Relaxed structures: Sb2Te3

Sheets with different numbers of (0001) layers were taken from layered Sb2Te3, stacked as in the bulk. Each sheet stands free in vacuum, and its atoms and in-plane lattice relaxed.

A sheet of Sb2Te3 (R-3m), 2 layers, relaxed in PBE+D3(BJ) (VASP):
10
Lattice="4.252 0 0 -2.126 3.6823 0 0 0 30.2906" pbc="T T F"
Te 0 2.455 6.445
Sb 2.126 1.227 8.155
Te 0 0 10.135
Sb 0 2.455 12.099
Te 2.126 1.227 13.833
Te 0 0 16.458
Sb 0 2.455 18.192
Te 2.126 1.227 20.156
Sb 0 0 22.136
Te 0 2.455 23.846
